CeFe2Zn3 (P6/mmm)

CeFe2Zn3 was derived from CeNi2Al3 (P6/mmm) by replacing Ni by Fe, then replacing Al by Zn.

We optimised the atoms and lattice with plane-wave PBEsol in our DFT code, keeping the symmetry. For comparison we relaxed it with the machine-learned potential PET-OMat-S.

Computing times, on virtual CPUs of a shared AMD EPYC server
Method | k-points | One run
PBEsol (our DFT code) | 8×8×4 | 1.7 min on 2 CPUs
r2SCAN+SOC (VASP) | 8×8×4 | not given
PET-OMat-S | n/a | under 1 s on 1 CPU
One run is the wall time to compute the 12-atom cell from scratch, at fixed geometry with those k-points, plus any analysis of its bands, orbitals and charges, which differs between methods.

A machine-learned potential finds that this structure, once disturbed, distorts and gains at least 30 meV per atom. Bulk CeFe2Zn3 was computed with one antiparallel order, which can lower its symmetry. At its relaxed geometry under PBEsol, the parallel order ends within 15 meV per magnetic atom, so the true order is left open.

Property | Method and value
Formation energy (eV/atom) | PET-OMat-S gives −0.089
Volume per atom (Å³) | PET-OMat-S gives 16.14

r2SCAN in our DFT code has no result, as its electronic state failed the program's own checks. TM in the program VASP has no result, as it failed a test of convergence.

At 0 K, PET-OMat-S finds it unstable, with imaginary vibration at the zone centre (down to 88i cm⁻¹).

The crystal is hexagonal (P6/mmm). Its 12-atom cell in JSON:
{"lattice_angstrom": [[4.983, 0.0, 0.0], [-2.4915, 4.3154, 0.0], [0.0, 0.0, 8.4761]], "species": ["Zn", "Zn", "Zn", "Zn", "Zn", "Zn", "Fe", "Fe", "Fe", "Fe", "Ce", "Ce"], "fractional": [[0.5, 0.0, 0.25], [0.5, 0.5, 0.25], [0.0, 0.5, 0.25], [0.5, 0.0, 0.75], [0.5, 0.5, 0.75], [0.0, 0.5, 0.75], [0.3333, 0.6667, 0.0], [0.6667, 0.3333, 0.0], [0.3333, 0.6667, 0.5], [0.6667, 0.3333, 0.5], [0.0, 0.0, 0.0], [0.0, 0.0, 0.5]]}